Computed properties of Be2ZnHgS4 (Pm)

This crystal was modelled from BeZnS2 (Pmn21) by replacing 50% of the Zn by Hg in an ordered pattern.

Structure relaxed by PBEsol in the program VASP. Also run on that structure: G0W0@PBE (ABINIT). Relaxed separately: the machine-learned potential PET-OMat-S.

Computing times, on virtual CPUs of a shared Intel Xeon server
Method | k-points | One run
PBEsol (VASP) | 7×3×5 | not given
r2SCAN (GPAW) | 7×3×5 | 7.1 min on 2 CPUs
v2-sregTM (VASP) | 7×3×5 | not given
HSE06 (Quantum ESPRESSO) | 4×2×3 | not given
sX-LDA (VASP) | 4×2×3 | not given
G0W0@PBE (ABINIT) | 3×2×2 | not given
evGW0@r2SCAN (VASP) | 4×2×3 | not given
PET-OMat-S | n/a | under 1 s on 1 CPU
One run is the wall time to compute the 8-atom cell from scratch, at fixed geometry with those k-points, plus any analysis of its bands, orbitals and charges, which differs between methods. Semilocal runs correct the energies, forces and stresses of sX-LDA (VASP) for a coarse k-mesh, and a single run's time leaves them out.

The G0W0@PBE gap is rough, as its k-mesh is coarse. Spin-orbit coupling is left out of the properties listed below, though the crystal holds Hg. The formation energy's elemental references include the S8 molecule.

The crystal is monoclinic (Pm). Its primitive cell in POSCAR format:
Be2ZnHgS4
1.0
3.6385 0 0
0 7.4462 -0.0054
0 -0.0038 5.2302
Be S Hg Zn
2 4 1 1
Direct
0 0.6149 0.9965
0.5 0.3922 0.496
0 0.4123 0.7159
0.5 0.6052 0.2216
0 0.8427 0.7679
0.5 0.1394 0.3235
0 0.1401 0.9881
0.5 0.8531 0.4989

At 0 K, PBEsol finds no imaginary vibration at the zone centre. Its PBEsol energy of mixing from BeZnS2 and BeHgS2 in the Pmn21 structure is +7 meV/atom.

Property | Method and value
Band gap (eV) | PBEsol gives 1.60, G0W0@PBE gives 2.73
Formation energy (eV/atom) | PBEsol gives −0.746, PET-OMat-S gives −0.716
Volume per atom (Å³) | PBEsol gives 17.71, PET-OMat-S gives 18.40
Mean static permittivity | PBEsol gives 10.6
Bulk modulus (GPa) | PBEsol gives 80, PET-OMat-S gives 72
Harmonic-mean electron mass (m_e) | PBEsol gives 0.264

In PBEsol the gap is indirect; the valence edge is mainly S p; the conduction edge is mainly Hg s, S s and S p. The self-consistent evGW0@r2SCAN in the program VASP gives a band gap of 3.08 eV.